Relaxed structures: GaAl3N3P

One point defect at a time was put into GaAl3N3P: P vacancy; N-on-P antisite; Al-on-Ga antisite. The perfect cell has 64 atoms. Its lattice was held, and the atoms relaxed.

A neutral P vacancy in GaAl3N3P (Amm2), 64-atom cell, spin-polarized, relaxed in r2SCAN:
{"group": "Fmm2", "cell": {"a": 13.185, "b": 13.397, "c": 18.49}, "sites": [["Al", "8c", 0, 0.111, 0.2427], ["Al", "8c", 0, 0.1128, 0.7426], ["Al", "8c", 0, 0.1263, 0.9961], ["Al", "8c", 0, 0.1403, 0.4943], ["Al", "8d", 0.1244, 0, 0.3749], ["Al", "8d", 0.125, 0, 0.8731], ["Al", "16e", 0.1256, 0.2486, 0.1248], ["Al", "16e", 0.2477, 0.1123, 0.2421], ["Al", "16e", 0.2495, 0.1364, 0.9947], ["Ga", "8d", 0.094, 0, 0.1326], ["Ga", "8d", 0.1314, 0, 0.6361], ["Ga", "16e", 0.1242, 0.2484, 0.8889], ["N", "4a", 0, 0, 0.3126], ["N", "4a", 0, 0, 0.8097], ["N", "8b", 0.25, 0.25, 0.0605], ["N", "8c", 0, 0.2427, 0.0607], ["N", "8d", 0.249, 0, 0.3102], ["N", "16e", 0.1233, 0.1184, 0.9409], ["N", "16e", 0.1237, 0.1291, 0.1874], ["N", "16e", 0.1256, 0.1224, 0.4412], ["N", "16e", 0.1257, 0.1281, 0.6886], ["P", "4a", 0, 0, 0.5615], ["P", "8b", 0.25, 0.25, 0.3117], ["P", "8c", 0, 0.2493, 0.3111], ["P", "8d", 0.2332, 0, 0.064]]}

A neutral P vacancy in GaAl3N3P (Amm2), 64-atom cell, spin-polarized, relaxed in PBEsol:
{"group": "Fmm2", "cell": {"a": 13.193, "b": 13.414, "c": 18.45}, "sites": [["Al", "8c", 0, 0.1108, 0.243], ["Al", "8c", 0, 0.1124, 0.7425], ["Al", "8c", 0, 0.1269, 0.9966], ["Al", "8c", 0, 0.1407, 0.4939], ["Al", "8d", 0.1245, 0, 0.3751], ["Al", "8d", 0.1248, 0, 0.8732], ["Al", "16e", 0.1256, 0.2488, 0.125], ["Al", "16e", 0.2474, 0.1117, 0.2417], ["Al", "16e", 0.2496, 0.1369, 0.9945], ["Ga", "8d", 0.0939, 0, 0.1316], ["Ga", "8d", 0.131, 0, 0.6365], ["Ga", "16e", 0.1244, 0.2481, 0.8893], ["N", "4a", 0, 0, 0.3127], ["N", "4a", 0, 0, 0.81], ["N", "8b", 0.25, 0.25, 0.0608], ["N", "8c", 0, 0.2431, 0.061], ["N", "8d", 0.2491, 0, 0.3104], ["N", "16e", 0.1231, 0.1179, 0.9413], ["N", "16e", 0.1231, 0.1285, 0.1871], ["N", "16e", 0.1256, 0.1222, 0.441], ["N", "16e", 0.1257, 0.1284, 0.6887], ["P", "4a", 0, 0, 0.5612], ["P", "8b", 0.25, 0.25, 0.3111], ["P", "8c", 0, 0.2496, 0.3111], ["P", "8d", 0.2339, 0, 0.0638]]}

A neutral N-on-P antisite in GaAl3N3P (Amm2), 64-atom cell, relaxed in r2SCAN:
{"group": "Fmm2", "cell": {"a": 13.185, "b": 13.397, "c": 18.49}, "sites": [["Al", "8c", 0, 0.1119, 0.244], ["Al", "8c", 0, 0.1127, 0.7434], ["Al", "8c", 0, 0.1193, 0.002], ["Al", "8c", 0, 0.1419, 0.4944], ["Al", "8d", 0.1244, 0, 0.375], ["Al", "8d", 0.1252, 0, 0.8744], ["Al", "16e", 0.1244, 0.2486, 0.1243], ["Al", "16e", 0.2471, 0.1117, 0.2423], ["Al", "16e", 0.2497, 0.1373, 0.4938], ["Ga", "8d", 0.1109, 0, 0.1272], ["Ga", "8d", 0.1263, 0, 0.6377], ["Ga", "16e", 0.1237, 0.2455, 0.8891], ["N", "4a", 0, 0, 0.059], ["N", "4a", 0, 0, 0.3117], ["N", "4a", 0, 0, 0.8102], ["N", "8b", 0.25, 0.25, 0.0609], ["N", "8c", 0, 0.2432, 0.0616], ["N", "8d", 0.2488, 0, 0.3105], ["N", "16e", 0.1213, 0.1242, 0.1861], ["N", "16e", 0.1229, 0.1177, 0.9422], ["N", "16e", 0.1248, 0.1242, 0.4401], ["N", "16e", 0.1258, 0.1287, 0.6895], ["P", "4a", 0, 0, 0.5602], ["P", "8b", 0.25, 0.25, 0.3113], ["P", "8c", 0, 0.2499, 0.811], ["P", "8d", 0.2474, 0, 0.0612]]}

A neutral N-on-P antisite in GaAl3N3P (Amm2), 64-atom cell, relaxed in PBEsol:
{"group": "Fmm2", "cell": {"a": 13.193, "b": 13.414, "c": 18.45}, "sites": [["Al", "8c", 0, 0.1114, 0.2439], ["Al", "8c", 0, 0.1123, 0.7431], ["Al", "8c", 0, 0.1194, 0.0021], ["Al", "8c", 0, 0.1425, 0.4942], ["Al", "8d", 0.1244, 0, 0.3752], ["Al", "8d", 0.1252, 0, 0.8743], ["Al", "16e", 0.1245, 0.2486, 0.1244], ["Al", "16e", 0.2469, 0.1113, 0.242], ["Al", "16e", 0.2496, 0.1377, 0.4937], ["Ga", "8d", 0.1108, 0, 0.1272], ["Ga", "8d", 0.1261, 0, 0.638], ["Ga", "16e", 0.1237, 0.2454, 0.8895], ["N", "4a", 0, 0, 0.059], ["N", "4a", 0, 0, 0.312], ["N", "4a", 0, 0, 0.8104], ["N", "8b", 0.25, 0.25, 0.0612], ["N", "8c", 0, 0.2431, 0.0617], ["N", "8d", 0.2488, 0, 0.3107], ["N", "16e", 0.1213, 0.1242, 0.186], ["N", "16e", 0.1228, 0.1174, 0.9422], ["N", "16e", 0.1247, 0.124, 0.44], ["N", "16e", 0.1259, 0.1291, 0.6895], ["P", "4a", 0, 0, 0.5599], ["P", "8b", 0.25, 0.25, 0.311], ["P", "8c", 0, 0.2499, 0.8108], ["P", "8d", 0.2477, 0, 0.061]]}

A neutral Al-on-Ga antisite in GaAl3N3P (Amm2), 64-atom cell, relaxed in r2SCAN:
{"group": "Fmm2", "cell": {"a": 13.185, "b": 13.397, "c": 18.49}, "sites": [["Al", "4a", 0, 0, 0.2653], ["Al", "4a", 0, 0, 0.4997], ["Al", "4a", 0, 0, 0.9991], ["Al", "8b", 0.25, 0.25, 0.2494], ["Al", "8c", 0, 0.249, 0.2492], ["Al", "8d", 0.2498, 0, 0.9995], ["Al", "16e", 0.1249, 0.1124, 0.8683], ["Al", "16e", 0.125, 0.1372, 0.1187], ["Al", "16e", 0.1251, 0.1376, 0.6187], ["Al", "16e", 0.1254, 0.1122, 0.3689], ["Ga", "4a", 0, 0, 0.7624], ["Ga", "8b", 0.25, 0.25, 0.0124], ["Ga", "8c", 0, 0.25, 0.5127], ["Ga", "8d", 0.2486, 0, 0.2624], ["N", "8c", 0, 0.1219, 0.0644], ["N", "8c", 0, 0.1219, 0.5648], ["N", "8c", 0, 0.124, 0.3137], ["N", "8c", 0, 0.1286, 0.8143], ["N", "8d", 0.1249, 0, 0.9355], ["N", "8d", 0.1253, 0, 0.4362], ["N", "16e", 0.125, 0.2498, 0.1858], ["N", "16e", 0.25, 0.1221, 0.0645], ["N", "16e", 0.25, 0.1282, 0.3146], ["P", "8d", 0.1226, 0, 0.186], ["P", "8d", 0.1256, 0, 0.686], ["P", "16e", 0.1248, 0.25, 0.9357]]}

A neutral Al-on-Ga antisite in GaAl3N3P (Amm2), 64-atom cell, relaxed in PBEsol:
{"group": "Fmm2", "cell": {"a": 13.193, "b": 13.414, "c": 18.45}, "sites": [["Al", "4a", 0, 0, 0.2656], ["Al", "4a", 0, 0, 0.4998], ["Al", "4a", 0, 0, 0.9992], ["Al", "8b", 0.25, 0.25, 0.2495], ["Al", "8c", 0, 0.2489, 0.2494], ["Al", "8d", 0.2498, 0, 0.9997], ["Al", "16e", 0.125, 0.1377, 0.1185], ["Al", "16e", 0.125, 0.112, 0.8681], ["Al", "16e", 0.1251, 0.138, 0.6185], ["Al", "16e", 0.1255, 0.1119, 0.3687], ["Ga", "4a", 0, 0, 0.7628], ["Ga", "8b", 0.25, 0.25, 0.0128], ["Ga", "8c", 0, 0.25, 0.5129], ["Ga", "8d", 0.2485, 0, 0.2626], ["N", "8c", 0, 0.1216, 0.0643], ["N", "8c", 0, 0.1216, 0.5647], ["N", "8c", 0, 0.1246, 0.3138], ["N", "8c", 0, 0.1288, 0.8144], ["N", "8d", 0.125, 0, 0.9358], ["N", "8d", 0.1253, 0, 0.4364], ["N", "16e", 0.125, 0.2498, 0.186], ["N", "16e", 0.25, 0.1218, 0.0646], ["N", "16e", 0.25, 0.1285, 0.3145], ["P", "8d", 0.1225, 0, 0.1857], ["P", "8d", 0.1255, 0, 0.6858], ["P", "16e", 0.1249, 0.2499, 0.9354]]}
